Monoclinic ZnInGa3 from first principles

The starting structure is a calculated one from the Alexandria database (agm005725652).

How was it computed?
PBEsol: plane-wave DFT (our DFT code), gave the structure
HSE06: hybrid DFT (our DFT code), relaxed for itself
PET-OMAD-S: machine-learned potential, relaxed for itself

Computing times, on virtual CPUs of a shared AMD EPYC server
Method | k-points | One run
PBEsol (our DFT code) | 9×9×6 | 56 s on 1 CPU
r2SCAN (our DFT code) | 9×9×6 | 50 s on 1 CPU
OFR2 (VASP) | 9×9×6 | not given
HSE06 (our DFT code) | 7×7×5 | 1.7 min on 2 CPUs
PET-OMAD-S | n/a | under 1 s on 1 CPU
One run is the wall time to compute the 5-atom cell from scratch, at fixed geometry with those k-points, plus any analysis of its bands, orbitals and charges, which differs between methods.

The relaxed crystal lies within 0.1 Å of the higher symmetry I4mm. In a test of crystals so near a higher symmetry, about one in twenty had stopped over 1 meV per atom short of its minimum. PBEsol: This metal's shear constants change too much with the k-mesh or smearing to give. HSE06 tends to make a metal's bands too wide and its moments too large, so a GGA is often nearer to measurement. The density of states is a broadened average over interpolated bands, and can be 20% or more from the value at the Fermi level itself.

What does the calculation predict?
Property | PBEsol | HSE06 | PET-OMAD-S
Formation energy (eV/atom) | 0.020 | 0.036 | 0.022
Volume per atom (Å³) | 19.11 | 20.03 | 19.19
Bulk modulus (GPa) | 58 | 52 | 55
Density of states at E_F (states/eV per atom) | 0.37 | 0.35 | n/a
Highest phonon at Γ (cm⁻¹) | 226 | 222 | 222

It has no band gap in PBEsol. It has none in HSE06 either.

What is known of its stability?
At 0 K, PET-OMAD-S finds no imaginary vibration in a supercell of 40 atoms.

Where are the atoms?
The crystal is monoclinic (Cm). Its primitive cell in POSCAR format:
ZnInGa3
1.0
2.8828 -2.8844 -0.0083
2.8828 2.8844 -0.0083
-2.8333 0 5.7528
Zn Ga In
1 3 1
Direct
0.9963 0.9963 0.0004
0.2046 0.2046 0.4256
0.3564 0.8523 0.7203
0.8523 0.3564 0.7203
0.5968 0.5968 0.2048